Crystal record: AgZnAsSe4 (I-4)

AgZnAsSe4 was derived from AgZnAsO4 (I-4) by replacing O by Se.

How was it computed?
The geometry is from r2SCAN (our DFT code, 500 eV cutoff) under symmetry constraints. Single-point runs followed with the hybrid HSE06 (our DFT code) and PBEsol+U (Quantum ESPRESSO; U = 7 eV on Zn 3d with ortho-atomic projectors). Values from PBEsol (our DFT code) follow a separate relaxation.

Computing times, on virtual CPUs of a shared AMD EPYC server
Method | k-points | One run
r2SCAN (our DFT code) | 6×6×6 | 86 s on 1 CPU
PBEsol (our DFT code) | 6×6×6 | 50 s on 1 CPU
PBEsol+U (Quantum ESPRESSO) | 6×6×6 | not given
r2SCAN+D3(BJ)-ATM (our DFT code) | 6×6×6 | 46 s on 1 CPU
mTASK (VASP) | 6×6×6 | not given
HSE06 (our DFT code) | 4×4×4 | 75 s on 2 CPUs
DD-RSH-CAM (VASP) | 4×4×4 | not given
One run is the wall time to compute the 7-atom cell from scratch, at fixed geometry with those k-points, plus any analysis of its bands, orbitals and charges, which differs between methods. One run of DD-RSH-CAM (VASP) leaves out the run for its permittivity.

Where are the atoms?
The crystal is tetragonal (I-4). Its primitive cell in POSCAR format:
AgZnAsSe4
1.0
-2.8685 2.8685 5.2767
2.8685 -2.8685 5.2767
2.8685 2.8685 -5.2767
Se Zn As Ag
4 1 1 1
Direct
0.1167 0.5721 0.9658
0.4279 0.3937 0.5446
0.6063 0.1509 0.0342
0.8491 0.8833 0.4554
0.25 0.75 0.5
0.5 0.5 0
0 0 0

Zn has 4 Se at 2.47 Å; Ag has 4 Se at 2.65 Å; As has 4 Se at 2.36 Å.

What is known of its stability?
At 0 K, r2SCAN finds no imaginary vibration at the zone centre.

What does the calculation predict?
Property | Method and value
Band gap (eV) | r2SCAN gives 1.18, HSE06 gives 1.74, PBEsol gives 0.58, PBEsol+U gives 0.78
Formation energy (eV/atom) | r2SCAN gives −0.282, PBEsol gives −0.187
Volume per atom (Å³) | r2SCAN gives 24.81, PBEsol gives 23.48
Bulk modulus (GPa) | PBEsol gives 40
Harmonic-mean electron mass (m_e) | r2SCAN gives 0.173, PBEsol gives 0.093
Harmonic-mean hole mass (m_e) | PBEsol gives 0.17
Shear modulus (GPa) | PBEsol gives 20

In r2SCAN the gap is direct; the valence edge is mainly Se p.